Relaxed structures: HfZrTi2S8

Biaxial strain was applied to HfZrTi2S8 in the (001) plane. Positive strain is tensile. Indices refer to the conventional cell of the ordered crystal (Cmm2). On the tetragonal axes of the simpler crystal in which Zr and Hf aren't told apart, (001) is of the type {001}. The atoms and the rest of the lattice relaxed, so that the only stress is the imposed one.

HfZrTi2S8 (Cmm2), -1% biaxial strain in the (001) plane, relaxed in PBE (VASP):
{"group": "Cmm2", "cell": {"a": 8.41, "b": 8.42, "c": 7.202}, "sites": [["Hf", "2b", 0, 0.5, 0.9987], ["S", "4d", 0.197, 0, 0.0139], ["S", "4d", 0.1995, 0, 0.4868], ["S", "4e", 0, 0.3012, 0.2609], ["S", "4e", 0, 0.3056, 0.7379], ["Ti", "2a", 0, 0, 0.2613], ["Ti", "2b", 0, 0.5, 0.4888], ["Zr", "2a", 0, 0, 0.7523]]}

HfZrTi2S8 (Cmm2), +1% biaxial strain in the (001) plane, relaxed in PBE (VASP):
{"group": "Cmm2", "cell": {"a": 8.58, "b": 8.59, "c": 7.09}, "sites": [["Hf", "2b", 0, 0.5, 0.9977], ["S", "4d", 0.1979, 0, 0.0118], ["S", "4d", 0.1986, 0, 0.4854], ["S", "4e", 0, 0.3021, 0.2621], ["S", "4e", 0, 0.3052, 0.7391], ["Ti", "2a", 0, 0, 0.2623], ["Ti", "2b", 0, 0.5, 0.4888], ["Zr", "2a", 0, 0, 0.7544]]}

HfZrTi2S8 (Cmm2), +2% biaxial strain in the (001) plane, relaxed in PBE (VASP):
{"group": "Cmm2", "cell": {"a": 8.665, "b": 8.675, "c": 7.04}, "sites": [["Hf", "2b", 0, 0.5, 0.003], ["S", "4d", 0.1979, 0, 0.5154], ["S", "4d", 0.1982, 0, 0.9895], ["S", "4e", 0, 0.3028, 0.7373], ["S", "4e", 0, 0.3051, 0.2601], ["Ti", "2a", 0, 0, 0.7367], ["Ti", "2b", 0, 0.5, 0.5116], ["Zr", "2a", 0, 0, 0.2439]]}

HfZrTi2S8 (Cmm2), +2% biaxial strain in the (001) plane, other dimensions held, relaxed in PBE (VASP):
{"group": "Cmm2", "cell": {"a": 8.665, "b": 8.675, "c": 7.143}, "sites": [["Hf", "2b", 0, 0.5, 0.0031], ["S", "4d", 0.1967, 0, 0.5151], ["S", "4d", 0.1971, 0, 0.9892], ["S", "4e", 0, 0.3041, 0.7376], ["S", "4e", 0, 0.3062, 0.2602], ["Ti", "2a", 0, 0, 0.7363], ["Ti", "2b", 0, 0.5, 0.5122], ["Zr", "2a", 0, 0, 0.2441]]}
